YScTa2O8 (I-4)

YScTa2O8 was built from LaScNb2O8 (I-4; itself made from LaNbO4 by substitution) by replacing Nb by Ta, then replacing La by Y.

Structure relaxed by PBE in the program VASP. Relaxed separately: the machine-learned potential MACE-MPA-0.

Computing times, on virtual CPUs of a shared server
Method | k-points | One run
PBE (VASP) | 7×7×7 | 4.4 min on 2 CPUs
MACE-MPA-0 | n/a | under 1 s on 1 CPU
One run is the wall time to compute the 12-atom cell from scratch, at fixed geometry with those k-points, plus any analysis of its bands, orbitals and charges, which differs between methods.

A machine-learned potential finds that this structure, once disturbed, distorts and gains at least 13 meV per atom.

{"space_group": "I-4 (No. 82)", "abc_angstrom": [5.144, 5.144, 10.818], "angles": [90, 90, 90], "sites": [["O", "8g", 0.3059, 0.2477, 0.0891], ["O", "8g", 0.253, 0.3184, 0.3442], ["Sc", "2a", 0, 0, 0], ["Ta", "2b", 0, 0, 0.5], ["Ta", "2c", 0, 0.5, 0.25], ["Y", "2d", 0.5, 0, 0.25]]}

Y has 8 O at 2.31 to 2.38 Å; Sc has 8 O at 2.24 to 2.31 Å; Ta has 4 O at 1.90 Å.

Band gap (eV): PBE gives 3.84
Formation energy (eV/atom): PBE gives −3.186, MACE-MPA-0 gives −3.335
Volume per atom (Å³): PBE gives 11.93, MACE-MPA-0 gives 12.05
Harmonic-mean electron mass (m_e): PBE gives 2.801
Harmonic-mean hole mass (m_e): PBE gives 1.96

In PBE the gap is indirect; the valence edge is mainly O p; the conduction edge is mainly Ta d and Sc d.

At 0 K, MACE-MPA-0 finds it unstable against strain.